Relaxed structures: BaAlCuS3

In BaAlCuS3, every Al atom was replaced by In or Lu. Each began in the structure of BaAlCuS3, and the atoms and the lattice relaxed within its symmetry.

BaAlCuS3 (Cmcm), relaxed in WC (GPAW):
{"group": "Cmcm", "cell": {"a": 3.757, "b": 13.089, "c": 9.603}, "sites": [["Al", "4a", 0, 0, 0], ["Ba", "4c", 0, 0.2527, 0.75], ["Cu", "4c", 0, 0.4615, 0.25], ["S", "4c", 0, 0.0605, 0.25], ["S", "8f", 0, 0.3781, 0.0415]]}

BaAlCuS3 (Cmcm), relaxed in LDA (SIESTA):
{"group": "Cmcm", "cell": {"a": 3.741, "b": 12.925, "c": 9.502}, "sites": [["Al", "4a", 0, 0, 0], ["Ba", "4c", 0, 0.2511, 0.75], ["Cu", "4c", 0, 0.4632, 0.25], ["S", "4c", 0, 0.0614, 0.25], ["S", "8f", 0, 0.3767, 0.0411]]}

BaInCuS3 (Cmcm), relaxed in PBEsol (VASP):
{"group": "Cmcm", "cell": {"a": 3.929, "b": 12.92, "c": 10.113}, "sites": [["Ba", "4c", 0, 0.2536, 0.75], ["Cu", "4c", 0, 0.4629, 0.25], ["In", "4a", 0, 0, 0], ["S", "4c", 0, 0.0617, 0.25], ["S", "8f", 0, 0.3685, 0.0536]]}

BaInCuS3 (Cmcm), relaxed in WC (GPAW):
{"group": "Cmcm", "cell": {"a": 3.941, "b": 12.962, "c": 10.122}, "sites": [["Ba", "4c", 0, 0.2541, 0.75], ["Cu", "4c", 0, 0.4623, 0.25], ["In", "4a", 0, 0, 0], ["S", "4c", 0, 0.0611, 0.25], ["S", "8f", 0, 0.3687, 0.0526]]}

BaInCuS3 (Cmcm), relaxed in LDA (SIESTA):
{"group": "Cmcm", "cell": {"a": 3.926, "b": 12.745, "c": 10.051}, "sites": [["Ba", "4c", 0, 0.253, 0.75], ["Cu", "4c", 0, 0.4632, 0.25], ["In", "4a", 0, 0, 0], ["S", "4c", 0, 0.0612, 0.25], ["S", "8f", 0, 0.3665, 0.0517]]}
